Relaxed structures: GaAl3O6

In GaAl3O6, one Al atom in 12 (site 1 of 3) was replaced by Si, Zn or Sn. All runs used one cell of 40 atoms, in which the atoms and the lattice relaxed.

Si substituting for Al (site 1 of 3) in GaAl3O6 (R3), 1 in 12, relaxed in PBEsol (VASP):
{"group": "R3", "cell": {"a": 9.696, "c": 13.142}, "sites": [["Al", "3a", 0, 0, 0.1486], ["Al", "3a", 0, 0, 0.3545], ["Al", "9b", 0.0034, 0.5014, 0.8492], ["Al", "9b", 0.004, 0.5001, 0.3554], ["Al", "9b", 0.1646, 0.8307, 0.482], ["Ga", "3a", 0, 0, 0.6192], ["Ga", "9b", 0.0028, 0.502, 0.6407], ["O", "9b", 0.002, 0.1538, 0.7588], ["O", "9b", 0.0054, 0.8541, 0.2506], ["O", "9b", 0.0054, 0.6567, 0.7511], ["O", "9b", 0.0085, 0.1786, 0.087], ["O", "9b", 0.0106, 0.3563, 0.2536], ["O", "9b", 0.0153, 0.809, 0.5832], ["O", "9b", 0.1655, 0.1495, 0.9118], ["O", "9b", 0.1686, 0.4904, 0.0888], ["Si", "3a", 0, 0, 0.8415]]}

Zn substituting for Al (site 1 of 3) in GaAl3O6 (R3), 1 in 12, spin-polarized, relaxed in PBEsol (VASP):
{"group": "R3", "cell": {"a": 9.711, "c": 13.17}, "sites": [["Al", "3a", 0, 0, 0.1478], ["Al", "3a", 0, 0, 0.3531], ["Al", "9b", 0.0011, 0.5006, 0.148], ["Al", "9b", 0.1659, 0.8316, 0.687], ["Al", "9b", 0.1663, 0.8327, 0.1826], ["Ga", "3a", 0, 0, 0.6457], ["Ga", "9b", 0.1674, 0.3365, 0.9756], ["O", "9b", 0.0013, 0.6562, 0.7539], ["O", "9b", 0.006, 0.3527, 0.2483], ["O", "9b", 0.0088, 0.8555, 0.25], ["O", "9b", 0.0108, 0.1786, 0.0854], ["O", "9b", 0.0125, 0.8276, 0.5829], ["O", "9b", 0.1623, 0.0013, 0.7477], ["O", "9b", 0.1628, 0.6883, 0.5854], ["O", "9b", 0.1697, 0.4898, 0.0858], ["Zn", "3a", 0, 0, 0.8559]]}

Sn substituting for Al (site 1 of 3) in GaAl3O6 (R3), 1 in 12, spin-polarized, relaxed in PBEsol (VASP):
{"group": "R3", "cell": {"a": 9.817, "c": 13.224}, "sites": [["Al", "3a", 0, 0, 0.1464], ["Al", "3a", 0, 0, 0.3513], ["Al", "9b", 0.0003, 0.5008, 0.85], ["Al", "9b", 0.0027, 0.5039, 0.3549], ["Al", "9b", 0.0088, 0.5047, 0.1476], ["Ga", "3a", 0, 0, 0.6413], ["Ga", "9b", 0.1683, 0.3416, 0.9767], ["O", "9b", 0.0055, 0.3533, 0.2471], ["O", "9b", 0.0099, 0.1781, 0.0839], ["O", "9b", 0.01, 0.8301, 0.5822], ["O", "9b", 0.0101, 0.8577, 0.2492], ["O", "9b", 0.0124, 0.6786, 0.0881], ["O", "9b", 0.1463, 0.6882, 0.5871], ["O", "9b", 0.1657, 0.0044, 0.7477], ["O", "9b", 0.1716, 0.4905, 0.0845], ["Sn", "3a", 0, 0, 0.8643]]}
